Relaxed structures: CsVBr3

Biaxial strain was applied to CsVBr3 in the (0001) plane. Positive strain is tensile. The atoms and the rest of the lattice relaxed, so that the only stress is the imposed one.

CsVBr3 (P63/mmc), -3% biaxial strain in the (0001) plane, spin-polarized, relaxed in PBEsol (GPAW):
{"group": "P6_3/mmc", "cell": {"a": 7.236, "c": 6.462}, "sites": [["Br", "6h", 0.1624, 0.3247, 0.25], ["Cs", "2d", "1/3", "2/3", 0.75], ["V", "2a", 0, 0, 0]]}

CsVBr3 (P63/mmc), -1.5% biaxial strain in the (0001) plane, spin-polarized, relaxed in PBEsol (GPAW):
{"group": "P6_3/mmc", "cell": {"a": 7.348, "c": 6.427}, "sites": [["Br", "6h", 0.1608, 0.3217, 0.25], ["Cs", "2d", "1/3", "2/3", 0.75], ["V", "2a", 0, 0, 0]]}

CsVBr3 (P63/mmc), +1.5% biaxial strain in the (0001) plane, spin-polarized, relaxed in PBEsol (GPAW):
{"group": "P6_3/mmc", "cell": {"a": 7.572, "c": 6.369}, "sites": [["Br", "6h", 0.1575, 0.315, 0.25], ["Cs", "2d", "1/3", "2/3", 0.75], ["V", "2a", 0, 0, 0]]}

CsVBr3 (P63/mmc), +3% biaxial strain in the (0001) plane, spin-polarized, relaxed in PBEsol (GPAW):
{"group": "P6_3/mmc", "cell": {"a": 7.684, "c": 6.345}, "sites": [["Br", "6h", 0.1558, 0.3116, 0.25], ["Cs", "2d", "1/3", "2/3", 0.75], ["V", "2a", 0, 0, 0]]}

CsVBr3 (P63/mmc), +3% biaxial strain in the (0001) plane, other dimensions held, spin-polarized, relaxed in PBEsol (GPAW):
{"group": "P6_3/mmc", "cell": {"a": 7.684, "c": 6.396}, "sites": [["Br", "6h", 0.1553, 0.3106, 0.25], ["Cs", "2d", "1/3", "2/3", 0.75], ["V", "2a", 0, 0, 0]]}
